Mg5Hg2S6Se (Imm2)

Mg5Hg2S6Se was built from Cd5Hg2S6Se (Imm2; itself made from CdS by substitution) by replacing Cd by Mg.

Structure relaxed by HSE06 in our DFT code. Relaxed separately: r2SCAN (our DFT code) and the machine-learned potential PET-OMat-S.

Computing times, on virtual CPUs of a shared AMD EPYC server
Method | k-points | One run
HSE06 (our DFT code) | 6×6×6 | 79 s on 12 CPUs
r2SCAN (our DFT code) | 8×8×8 | 3.1 min on 2 CPUs
r2SCAN (our DFT code, second run) | 8×8×8 | 90 s on 2 CPUs
G0W0@r2SCAN (VASP) | 2×2×2 | not given
PET-OMat-S | n/a | under 1 s on 1 CPU
One run is the wall time to compute the 14-atom cell from scratch, at fixed geometry with those k-points, plus any analysis of its bands, orbitals and charges, which differs between methods. Semilocal runs correct the energies, forces and stresses of HSE06 (our DFT code) for a coarse k-mesh, and a single run's time leaves them out.

Spin-orbit coupling is left out of the properties listed below, though the crystal holds Hg. The formation energy's elemental references include the S8 molecule.

The crystal is orthorhombic (Imm2). Its primitive cell in fractional coordinates:
a, b, c = 4.095, 4.099, 20.289 Å; α, β, γ = 95.8°, 84.21°, 90°
S 0.3924 0.1076 0.2152
S 0.8243 0.6757 0.3514
S 0.2561 0.2439 0.4878
S 0.1043 0.3957 0.7914
S 0.5282 0.9718 0.9436
S 0.9605 0.5395 0.079
Se 0.684 0.816 0.6321
Mg 0.9946 0.0054 0.0107
Mg 0.4265 0.5735 0.147
Mg 0.8584 0.1416 0.2832
Mg 0.2903 0.7097 0.4194
Mg 0.7218 0.2782 0.5563
Hg 0.1423 0.8577 0.7153
Hg 0.5663 0.4337 0.8675

Band gap (eV): HSE06 gives 1.77, r2SCAN gives 1.25
Formation energy (eV/atom): HSE06 gives −1.178, r2SCAN gives −1.232, PET-OMat-S gives −1.033
Volume per atom (Å³): HSE06 gives 24.08, r2SCAN gives 24.08, PET-OMat-S gives 24.67
Bulk modulus (GPa): PET-OMat-S gives 51
Harmonic-mean electron mass (m_e): r2SCAN gives 0.289
Harmonic-mean hole mass (m_e): r2SCAN gives 0.64

In HSE06 the gap is direct.

At 0 K, PET-OMat-S finds no imaginary vibration in a supercell of 56 atoms.